Relaxed structures: Ti2CN

In Ti2CN, every N atom was replaced by B or O. Each began in the structure of Ti2CN, and the atoms and the lattice relaxed within its symmetry.

Ti2CN (P-3m1), relaxed in LDA (VASP):
{"group": "P-3m1", "cell": {"a": 2.989, "c": 14.626}, "sites": [["C", "1a", 0, 0, 0], ["C", "2d", "1/3", "2/3", 0.1702], ["N", "1b", 0, 0, 0.5], ["N", "2d", "1/3", "2/3", 0.6634], ["Ti", "2c", 0, 0, 0.2508], ["Ti", "2d", "1/3", "2/3", 0.4193], ["Ti", "2d", "1/3", "2/3", 0.9165]]}

Ti2CN (P-3m1), relaxed in SCAN (VASP):
{"group": "P-3m1", "cell": {"a": 3.029, "c": 14.807}, "sites": [["C", "1a", 0, 0, 0], ["C", "2d", "1/3", "2/3", 0.1705], ["N", "1b", 0, 0, 0.5], ["N", "2d", "1/3", "2/3", 0.6633], ["Ti", "2c", 0, 0, 0.2498], ["Ti", "2d", "1/3", "2/3", 0.4195], ["Ti", "2d", "1/3", "2/3", 0.9169]]}

Ti2CB (P-3m1), relaxed in PBEsol (our DFT code):
{"group": "P-3m1", "cell": {"a": 3.075, "c": 15.481}, "sites": [["B", "1b", 0, 0, 0.5], ["B", "2d", "1/3", "2/3", 0.6726], ["C", "1a", 0, 0, 0], ["C", "2d", "1/3", "2/3", 0.1603], ["Ti", "2c", 0, 0, 0.2348], ["Ti", "2d", "1/3", "2/3", 0.4136], ["Ti", "2d", "1/3", "2/3", 0.9218]]}

Ti2CB (P-3m1), relaxed in LDA (VASP):
{"group": "P-3m1", "cell": {"a": 3.056, "c": 15.359}, "sites": [["B", "1b", 0, 0, 0.5], ["B", "2d", "1/3", "2/3", 0.6723], ["C", "1a", 0, 0, 0], ["C", "2d", "1/3", "2/3", 0.1606], ["Ti", "2c", 0, 0, 0.2352], ["Ti", "2d", "1/3", "2/3", 0.4137], ["Ti", "2d", "1/3", "2/3", 0.9216]]}

Ti2CB (P-3m1), relaxed in SCAN (VASP):
{"group": "P-3m1", "cell": {"a": 3.097, "c": 15.594}, "sites": [["B", "1b", 0, 0, 0.5], ["B", "2d", "1/3", "2/3", 0.6723], ["C", "1a", 0, 0, 0], ["C", "2d", "1/3", "2/3", 0.1602], ["Ti", "2c", 0, 0, 0.2349], ["Ti", "2d", "1/3", "2/3", 0.4138], ["Ti", "2d", "1/3", "2/3", 0.9218]]}

Ti2CO (P-3m1), unstable to distortion according to a learned potential, relaxed in PBEsol (our DFT code):
{"group": "P-3m1", "cell": {"a": 3.037, "c": 14.639}, "sites": [["C", "1a", 0, 0, 0], ["C", "2d", "1/3", "2/3", 0.1712], ["O", "1b", 0, 0, 0.5], ["O", "2d", "1/3", "2/3", 0.6603], ["Ti", "2c", 0, 0, 0.2454], ["Ti", "2d", "1/3", "2/3", 0.4239], ["Ti", "2d", "1/3", "2/3", 0.9179]]}

Ti2CO (P-3m1), unstable to distortion according to a learned potential, relaxed in LDA (VASP):
{"group": "P-3m1", "cell": {"a": 3.016, "c": 14.536}, "sites": [["C", "1a", 0, 0, 0], ["C", "2d", "1/3", "2/3", 0.1713], ["O", "1b", 0, 0, 0.5], ["O", "2d", "1/3", "2/3", 0.6606], ["Ti", "2c", 0, 0, 0.2466], ["Ti", "2d", "1/3", "2/3", 0.4232], ["Ti", "2d", "1/3", "2/3", 0.9175]]}

Ti2CO (P-3m1), unstable to distortion according to a learned potential, relaxed in SCAN (VASP):
{"group": "P-3m1", "cell": {"a": 3.062, "c": 14.758}, "sites": [["C", "1a", 0, 0, 0], ["C", "2d", "1/3", "2/3", 0.1713], ["O", "1b", 0, 0, 0.5], ["O", "2d", "1/3", "2/3", 0.6609], ["Ti", "2c", 0, 0, 0.2436], ["Ti", "2d", "1/3", "2/3", 0.4245], ["Ti", "2d", "1/3", "2/3", 0.9185]]}

Ti2CO (P-3m1), held on the lattice of Ti2CN, relaxed in r2SCAN (our DFT code):
{"group": "P-3m1", "cell": {"a": 3.028, "c": 14.819}, "sites": [["C", "1a", 0, 0, 0], ["C", "2d", "1/3", "2/3", 0.1714], ["O", "1b", 0, 0, 0.5], ["O", "2d", "1/3", "2/3", 0.6608], ["Ti", "2c", 0, 0, 0.2446], ["Ti", "2d", "1/3", "2/3", 0.4242], ["Ti", "2d", "1/3", "2/3", 0.9182]]}

Ti2CO (P-3m1), held on the lattice of Ti2CN, relaxed in PBEsol (our DFT code):
{"group": "P-3m1", "cell": {"a": 3.006, "c": 14.711}, "sites": [["C", "1a", 0, 0, 0], ["C", "2d", "1/3", "2/3", 0.1707], ["O", "1b", 0, 0, 0.5], ["O", "2d", "1/3", "2/3", 0.6614], ["Ti", "2c", 0, 0, 0.2457], ["Ti", "2d", "1/3", "2/3", 0.4227], ["Ti", "2d", "1/3", "2/3", 0.9178]]}

Ti2CO (P-3m1), held on the lattice of Ti2CN, relaxed in LDA (VASP):
{"group": "P-3m1", "cell": {"a": 2.989, "c": 14.627}, "sites": [["C", "1a", 0, 0, 0], ["C", "2d", "1/3", "2/3", 0.1708], ["O", "1b", 0, 0, 0.5], ["O", "2d", "1/3", "2/3", 0.6616], ["Ti", "2c", 0, 0, 0.2468], ["Ti", "2d", "1/3", "2/3", 0.422], ["Ti", "2d", "1/3", "2/3", 0.9174]]}

Ti2CO (P-3m1), held on the lattice of Ti2CN, relaxed in SCAN (VASP):
{"group": "P-3m1", "cell": {"a": 3.03, "c": 14.806}, "sites": [["C", "1a", 0, 0, 0], ["C", "2d", "1/3", "2/3", 0.1714], ["O", "1b", 0, 0, 0.5], ["O", "2d", "1/3", "2/3", 0.6614], ["Ti", "2c", 0, 0, 0.2451], ["Ti", "2d", "1/3", "2/3", 0.4236], ["Ti", "2d", "1/3", "2/3", 0.9179]]}
